Relaxed structures: Sr2AuZn3

One point defect at a time was put into Sr2AuZn3: Au vacancy; Sr interstitial; Au interstitial. The perfect cell has 36 atoms. Its lattice was held, and the atoms relaxed.

Sr2AuZn3 (Fmmm), relaxed in PBEsol:
{"group": "Fmmm", "cell": {"a": 8.263, "b": 8.993, "c": 15.538}, "sites": [["Au", "8i", 0, 0, 0.1668], ["Sr", "8f", 0.25, 0.25, 0.25], ["Sr", "8g", 0.2449, 0, 0], ["Zn", "8i", 0, 0, 0.3352], ["Zn", "16m", 0, 0.2471, 0.4175]]}

A neutral Au vacancy in Sr2AuZn3 (Fmmm), 36-atom cell, relaxed in r2SCAN:
{"group": "Fmm2", "cell": {"a": 9.032, "b": 25.493, "c": 15.621}, "sites": [["Au", "4a", 0, 0, 0.5006], ["Au", "8c", 0, 0.1664, 0.6656], ["Au", "8c", 0, 0.1664, 0.0006], ["Sr", "8b", 0.25, 0.25, 0.0831], ["Sr", "8c", 0, 0.0805, 0.333], ["Sr", "8c", 0, 0.0877, 0.8334], ["Sr", "8c", 0, 0.2479, 0.8332], ["Sr", "16e", 0.2494, 0.0828, 0.5834], ["Zn", "4a", 0, 0, 0.6667], ["Zn", "4a", 0, 0, 0.9904], ["Zn", "8c", 0, 0.1659, 0.4975], ["Zn", "8c", 0, 0.1662, 0.1687], ["Zn", "8d", 0.2343, 0, 0.7554], ["Zn", "8d", 0.25, 0, 0.9173], ["Zn", "16e", 0.2459, 0.1661, 0.2506], ["Zn", "16e", 0.246, 0.166, 0.416]]}

A neutral Au vacancy in Sr2AuZn3 (Fmmm), 36-atom cell, relaxed in PBEsol:
{"group": "Fmm2", "cell": {"a": 8.993, "b": 24.788, "c": 15.538}, "sites": [["Au", "4a", 0, 0, 0.5003], ["Au", "8c", 0, 0.1663, 0.666], ["Au", "8c", 0, 0.1663, 0.0004], ["Sr", "8b", 0.25, 0.25, 0.0831], ["Sr", "8c", 0, 0.0813, 0.3331], ["Sr", "8c", 0, 0.0871, 0.8334], ["Sr", "8c", 0, 0.2483, 0.8333], ["Sr", "16e", 0.2493, 0.083, 0.5834], ["Zn", "4a", 0, 0, 0.6665], ["Zn", "4a", 0, 0, 0.9919], ["Zn", "8c", 0, 0.1659, 0.4979], ["Zn", "8c", 0, 0.1666, 0.1684], ["Zn", "8d", 0.2368, 0, 0.7546], ["Zn", "8d", 0.2495, 0, 0.4172], ["Zn", "16e", 0.2467, 0.166, 0.4161], ["Zn", "16e", 0.2467, 0.1661, 0.2505]]}

A neutral Sr interstitial in Sr2AuZn3 (Fmmm), 36-atom cell, relaxed in r2SCAN:
37
Lattice="0 4.5162 -7.8104 0 4.5162 7.8104 12.7466 -4.5162 0" pbc="T T T"
Zn 8.128 2.211 -6.503
Au 0.075 4.559 -4.999
Sr 10.387 2.188 -4.092
Sr 2.124 2.348 -3.905
Sr 6.456 2.278 -3.66
Au 4.179 4.554 -2.808
Sr 1.059 6.847 -2.817
Au 8.728 -0.036 -2.644
Zn 12.093 -0.122 -2.365
Zn 8.871 -2.305 -1.31
Zn 4.258 2.231 -1.299
Zn 8.856 2.26 -1.229
Zn 12.525 -2.247 -1.09
Zn 11.545 2.233 -1.001
Sr 6.445 4.657 -0.458
Sr 6.532 -0.156 -0.411
Sr 2.074 0.021 0.013
Sr 2.189 4.529 -0.006
Sr 10.465 -0.159 0.411
Sr 10.554 4.661 0.46
Zn 5.43 2.233 1.001
Zn 4.473 6.786 1.09
Zn 8.137 2.261 1.225
Zn 12.744 2.234 1.29
Zn 0.21 2.314 1.492
Zn 4.901 -0.122 2.364
Au 5.039 4.621 2.42
Zn 8.029 4.496 2.529
Au 8.269 -0.035 2.641
Sr 3.182 2.318 2.838
Zn 0.14 4.511 2.775
Sr 10.54 2.281 3.651
Sr 6.609 2.189 4.089
Zn 4.11 4.51 5.037
Zn 8.971 -0.02 5.278
Au 11.941 0.112 5.387
Zn 4.04 2.313 6.321

A neutral Sr interstitial in Sr2AuZn3 (Fmmm), 36-atom cell, relaxed in PBEsol:
37
Lattice="0 4.4965 -7.7688 0 4.4965 7.7688 12.3942 -4.4965 0" pbc="T T T"
Zn 4.433 2.295 -6.656
Zn 7.783 2.233 -6.464
Au 0.066 4.536 -4.981
Sr 10.083 2.231 -4.128
Sr 2.066 2.355 -3.884
Sr 6.252 2.23 -3.584
Au 4.065 4.537 -2.789
Sr 1.052 6.675 -2.773
Au 8.61 -0.015 -2.637
Zn 11.496 -0.09 -2.358
Zn 8.74 -2.264 -1.302
Zn 4.103 2.22 -1.27
Zn 8.581 2.264 -1.229
Zn 12.088 -2.201 -1.113
Zn 11.178 2.247 -0.999
Sr 6.345 -0.125 -0.494
Sr 6.289 4.647 -0.496
Sr 1.97 0.006 -0.058
Sr 2.15 4.507 0.051
Sr 10.179 -0.124 0.494
Sr 10.235 4.645 0.496
Zn 5.36 2.247 1
Zn 7.951 2.263 1.232
Zn 0.025 6.716 1.277
Zn 0.189 2.296 1.444
Zn 5.036 -0.093 2.359
Au 4.887 4.571 2.399
Zn 7.765 4.49 2.528
Au 7.916 -0.016 2.64
Sr 3.083 2.177 2.759
Zn 0.202 4.45 2.814
Sr 10.274 2.231 3.59
Sr 6.442 2.231 4.13
Zn 3.927 4.447 4.952
Zn 8.76 -0.006 5.242
Au 11.642 0.073 5.371
Zn 3.942 2.296 6.324

A neutral Au interstitial in Sr2AuZn3 (Fmmm), 36-atom cell, relaxed in r2SCAN:
37
Lattice="0 4.5162 -7.8104 0 4.5162 7.8104 12.7466 -4.5162 0" pbc="T T T"
Zn 4.326 2.337 -6.446
Zn 8.671 0.001 -5.161
Au 12.637 -0.054 -5.123
Sr 6.451 2.246 -3.92
Sr 2.17 2.259 -3.834
Sr 10.561 2.262 -3.591
Au 4.451 4.531 -2.559
Zn 4.4 0.036 -2.494
Au 8.465 -0.019 -2.535
Zn 0.024 4.48 -2.501
Zn 8.382 4.529 -2.491
Zn 8.506 -2.291 -1.2
Zn 4.389 2.255 -1.223
Zn 8.343 2.283 -1.211
Zn 0.04 6.706 -1.221
Zn 0.021 2.269 -1.128
Sr 10.62 4.315 -0.09
Sr 2.378 4.766 -0.121
Sr 2.164 -0.148 -0.015
Sr 10.544 0.109 -0.029
Sr 6.492 0.004 0.161
Sr 6.395 4.538 0.17
Zn 4.031 2.27 1.345
Au 1.343 2.433 1.271
Zn 11.637 -2.362 1.425
Zn 8.927 -2.299 1.373
Zn 8.563 2.288 1.379
Zn 0.018 6.706 1.365
Zn 4.296 0.036 2.639
Zn 0.031 4.403 2.593
Au 8.564 0.002 2.697
Au 4.288 4.563 2.689
Sr 6.428 2.301 3.897
Sr 10.685 2.196 4.004
Sr 2.238 2.237 4.146
Au 0.069 4.507 5.263
Zn 4.522 2.337 6.571

A neutral Au interstitial in Sr2AuZn3 (Fmmm), 36-atom cell, relaxed in PBEsol:
37
Lattice="0 4.4965 -7.7688 0 4.4965 7.7688 12.3942 -4.4965 0" pbc="T T T"
Zn 4.194 2.312 -6.411
Zn 8.525 0.008 -5.132
Au 12.273 -0.033 -5.11
Sr 6.272 2.21 -3.931
Sr 2.111 2.264 -3.802
Sr 10.268 2.289 -3.556
Zn 4.296 0.031 -2.482
Au 8.23 -0.013 -2.523
Zn 0.004 4.464 -2.503
Au 4.393 4.508 -2.535
Zn 8.065 4.512 -2.485
Zn 8.23 -2.274 -1.2
Zn 4.304 2.246 -1.216
Zn 8.068 2.269 -1.212
Zn 0.043 6.687 -1.21
Zn 0.033 2.257 -1.114
Sr 10.307 4.3 -0.133
Sr 2.301 4.726 -0.135
Sr 2.123 -0.152 -0.016
Sr 10.264 0.115 -0.045
Sr 6.304 0.005 0.183
Sr 6.231 4.515 0.218
Zn 3.94 2.254 1.339
Au 1.294 2.401 1.287
Zn 11.24 -2.367 1.416
Zn 8.643 -2.275 1.355
Zn 8.358 2.275 1.371
Zn 0.005 6.691 1.364
Zn 4.175 0.032 2.639
Zn 0.057 4.391 2.583
Au 8.335 0.003 2.68
Au 4.124 4.532 2.674
Sr 6.26 2.316 3.843
Sr 10.389 2.169 3.999
Sr 2.186 2.216 4.141
Au 0.085 4.493 5.239
Zn 4.442 2.31 6.536
